Orthorhombic Pb2HfTiO6 from first principles

This crystal was modelled from Pb2ZrTiO6 (Pmm2; itself made from PbTiO3 by substitution) by replacing Zr by Hf.

Method
PBEsol: plane-wave DFT (our DFT code), gave the structure
HSE06: hybrid DFT (VASP), at the PBEsol geometry
PBE+U: plane-wave DFT (Quantum ESPRESSO; U = 2 eV on Ti 3d with atomic projectors), relaxed for itself

Computing times, on virtual CPUs of a shared Intel Xeon (Granite Rapids) server
Method | k-points | One run
PBEsol (our DFT code) | 6×3×6 | 85 s on 1 CPU
PBE+U (Quantum ESPRESSO) | 6×3×6 | not given
r2SCAN (our DFT code) | 6×3×6 | 55 s on 1 CPU
HSE06 (VASP) | 3×2×3 | not given
One run is the wall time to compute the 10-atom cell from scratch, at fixed geometry with those k-points, plus any analysis of its bands, orbitals and charges, which differs between methods.

Spin-orbit coupling is left out of the properties listed below, though the crystal holds Pb.

Properties
Band gap (eV): PBEsol gives 2.32, HSE06 gives 3.61, PBE+U gives 2.47
Formation energy (eV/atom): PBEsol gives −2.467
Volume per atom (Å³): PBEsol gives 13.41, PBE+U gives 14.02
Harmonic-mean electron mass (m_e): PBE+U gives 0.329
Highest TO phonon at Γ (cm⁻¹): PBEsol gives 721

In PBEsol the gap is nearly direct; the valence edge is mainly O p and Pb s; the conduction edge is mainly Ti d.

Stability
At 0 K, PBEsol finds it unstable, with imaginary vibration at the zone centre (down to 35i cm⁻¹).

Structure
The crystal is orthorhombic (Pmm2). Its primitive cell in extended XYZ format, in Å:
10
Lattice="4.013 0 0 0 7.9299 0 0 0 4.2131" pbc="T T T"
O 2.007 5.863 2.146
O 0 0 2.161
O 2.007 0 4.085
O 2.007 2.067 2.146
O 0 3.965 2.119
O 2.007 3.965 0.012
Ti 2.007 3.965 1.775
Hf 2.007 0 1.845
Pb 0 5.879 3.694
Pb 0 2.05 3.694

Hf has 6 O at 1.97 to 2.24 Å; Ti has 5 O at 1.76 to 2.04 Å; Pb has 8 O at 2.48 to 2.90 Å.